Relaxed structures: Pb4S2SeTe

In Pb4S2SeTe, one S atom in 8 (site 1 of 2) was replaced by Cl or Sb. All runs used one cell of 32 atoms, in which the atoms and the lattice relaxed.

Cl substituting for S (site 1 of 2) in Pb4S2SeTe (Pm), 1 in 8, relaxed in r2SCAN+rVV10:
32
Lattice="-8.7965 0 0.0727 -4.3982 -8.7258 0.0363 4.294 0 12.288" pbc="T T T"
Pb -3.186 -4.328 1.446
Pb -7.584 -4.398 1.483
Pb -7.582 0 1.458
Pb -3.178 0 1.539
S -5.678 -6.558 1.604
S -10.087 -6.536 1.633
S -5.689 -2.189 1.596
S -1.28 -2.168 1.568
Pb -1.193 -2.189 4.442
Pb -9.997 -6.535 4.493
Pb -5.591 -6.536 4.478
Pb -5.598 -2.191 4.456
Te -7.804 -4.365 4.727
Te -3.406 -4.361 4.691
Te -3.408 0 4.675
Te 0.995 0 4.664
Se -1.155 -6.547 7.826
Se -1.173 -2.184 7.817
Pb 1.071 0 7.756
Se -5.572 -6.542 7.854
Pb -3.323 -4.389 7.858
Pb -7.722 -4.336 7.894
Se -5.553 -2.179 7.863
Pb -3.316 0 7.886
Pb -5.693 -6.464 10.822
Pb -0.981 -6.458 10.774
S 1.082 -4.446 10.81
S -3.316 -4.28 10.846
Pb -5.38 -2.268 10.81
Pb -1.294 -2.261 10.785
S -3.318 0 10.848
Cl 1.091 0 10.808

Cl substituting for S (site 1 of 2) in Pb4S2SeTe (Pm), 1 in 8, relaxed in rVV10:
32
Lattice="-8.9189 0 0.0334 -4.4595 -8.8491 0.0167 4.4102 0 12.486" pbc="T T T"
Pb -7.683 0 1.442
Pb -7.696 -4.469 1.47
Pb -3.237 -4.38 1.454
Pb -3.233 0 1.545
S -5.7 -6.652 1.571
S -10.155 -6.63 1.583
S -5.695 -2.219 1.566
S -1.24 -2.197 1.555
Pb -10.092 -6.627 4.519
Pb -5.625 -6.629 4.517
Pb -5.633 -2.222 4.502
Pb -1.166 -2.22 4.5
Te -3.412 0 4.737
Te 1.05 0 4.739
Te -7.87 -4.427 4.768
Te -3.411 -4.422 4.752
Se -5.612 -6.637 7.928
Se -1.14 -6.641 7.917
Se -5.599 -2.208 7.934
Se -1.152 -2.212 7.911
Pb 1.11 0 7.878
Pb -3.348 -4.453 7.961
Pb -7.807 -4.396 7.978
Pb -3.343 0 7.991
Pb -0.978 -6.564 10.948
Pb -1.269 -2.306 10.947
Pb -5.728 -6.543 10.964
S 1.092 -4.488 10.985
S -3.368 -4.361 11.002
Pb -5.437 -2.285 10.965
S -3.362 0 11.002
Cl 1.087 0 10.983

Sb substituting for S (site 1 of 2) in Pb4S2SeTe (Pm), 1 in 8, relaxed in r2SCAN+rVV10:
32
Lattice="-8.7371 0 0.0532 -4.3685 -8.7803 0.0266 4.292 0 12.2781" pbc="T T T"
Pb -7.515 -4.435 1.406
Pb -3.146 -4.345 1.379
Pb -7.492 0 1.359
Pb -3.049 0 1.539
S -9.985 -6.554 1.588
S -5.582 -6.589 1.629
S -5.616 -2.227 1.561
S -1.213 -2.191 1.602
Pb -9.91 -6.568 4.44
Pb -5.542 -2.212 4.413
Pb -5.542 -6.58 4.526
Pb -1.173 -2.2 4.5
Te 1.007 0 4.555
Te -7.737 -4.387 4.706
Te -3.369 -4.394 4.68
Te -3.381 0 4.756
Pb 1.127 0 7.729
Se -5.537 -6.582 7.781
Se -1.157 -6.585 7.763
Se -5.525 -2.195 7.79
Se -1.169 -2.198 7.754
Pb -7.641 -4.371 7.927
Pb -3.272 -4.409 7.901
Pb -3.262 0 7.951
Pb -1.102 -6.584 10.762
Pb -5.47 -6.516 10.798
S -3.354 -4.551 10.834
S 1.015 -4.229 10.807
Pb -1.101 -2.264 10.771
Pb -5.47 -2.196 10.789
S -3.392 0 10.822
Sb 1.011 0 10.8

Sb substituting for S (site 1 of 2) in Pb4S2SeTe (Pm), 1 in 8, relaxed in rVV10:
32
Lattice="-8.9026 0 0.0325 -4.4513 -8.9041 0.0163 4.4034 0 12.4672" pbc="T T T"
Pb -7.656 -4.483 1.416
Pb -3.205 -4.421 1.4
Pb -7.632 0 1.368
S -5.663 -6.675 1.619
S -10.165 -6.647 1.576
S -5.714 -2.257 1.559
S -1.211 -2.229 1.603
Pb -3.093 0 1.556
Pb -10.085 -6.66 4.488
Pb -5.634 -2.244 4.472
Pb -5.633 -6.67 4.579
Pb -1.182 -2.234 4.563
Te 1.032 0 4.63
Te -3.426 -4.455 4.746
Te -7.877 -4.449 4.763
Te -3.439 0 4.813
Pb 1.182 0 7.838
Se -5.626 -6.676 7.87
Se -1.152 -6.675 7.858
Se -5.604 -2.229 7.874
Se -1.175 -2.229 7.854
Pb -3.308 -4.466 8.007
Pb -7.759 -4.438 8.023
Pb -3.296 0 8.054
Pb -1.085 -6.674 10.925
Pb -1.101 -2.311 10.937
Pb -5.536 -2.23 10.941
Pb -5.553 -6.593 10.953
S -3.418 -4.575 10.992
S 1.033 -4.329 10.975
S -3.457 0 10.977
Sb 1.034 0 10.961
